EuPd2Ag3 (P6322)

The starting structure is that of PrPd5 (P6322), with Pr replaced by Eu, and the Pd on one of its sites replaced by Ag.

VASP relaxed the atoms and the lattice in PBE+U, with PBE PAW potentials (Pd, Ag, Eu), a 520 eV cutoff, Gaussian smearing of 0.1 eV, U = 6 eV on Eu f and 6×6×3 k-points along the computed cell's own vectors. The spins are collinear and spin–orbit coupling is left out, so no moment has an orbital part. An atom's moment is the part within a sphere round it, so the atoms' moments needn't add up to the cell's. In a test, a search of spin orders like the one below ended with antiparallel spins for three in four known antiferromagnets, and with parallel ones for seven in eight ferromagnets.

Computing times, on virtual CPUs of a shared server
Method | k-points | Work | Runs | Total CPU time
PBE+U (VASP) | 6×6×3 | 1 cell of 12 atoms, relaxed | 7 | 49 h
A total includes any relaxation, mostly from another method's geometry, and further runs for band edges, spin states, other properties or references, whose cells and meshes can differ.

The PBE+U formation energy is against the pure elements, each relaxed by the same method, and has no fitted corrections. In a test on known compounds, such values lay typically 0.05 eV per atom from measured enthalpies, and over 0.18 in one case of ten. It doesn't show whether the crystal is stable against other compounds.

Property | Method and value
Net spin moment of the 12-atom cell | PBE+U gives 14.17 μB
Formation energy | PBE+U gives −0.163 eV/atom
Volume | PBE+U gives 19.35 Å³ per atom

In PBE+U the state given has parallel spins, and no gap or one of under 0.1 eV. Its spins started with sizes of 7 μB on Eu. The crystal was first relaxed from a start with parallel spins, and two other patterns of signs were then tried at that geometry. The first state is the one given. The nearest other had antiparallel spins that cancel, and lay within 1 meV per atom of Eu of it, above or below. So small a difference leaves the true order open. The relaxation kept the symmetry of the atoms and their starting spins. Any distortions of under 0.02 Å were then averaged out.

The crystal is hexagonal (P6322). Its 12-atom cell in fractional coordinates:
a, b, c = 5.184, 5.184, 9.977 Å; α, β, γ = 90°, 90°, 120°
Pd 0.3333 0.6667 0.25
Pd 0.6667 0.3333 0.75
Pd 0 0 0.25
Pd 0 0 0.75
Ag 0.3191 0.3191 0.5
Ag 0.6809 0 0.5
Ag 0 0.6809 0.5
Ag 0.6809 0.6809 0
Ag 0.3191 0 0
Ag 0 0.3191 0
Eu 0.3333 0.6667 0.75
Eu 0.6667 0.3333 0.25

Spin moments in μB, in the same order of atoms:
PBE+U: −0.01 −0.01 0.00 0.00 0.00 0.00 0.00 0.00 0.00 0.00 6.72 6.72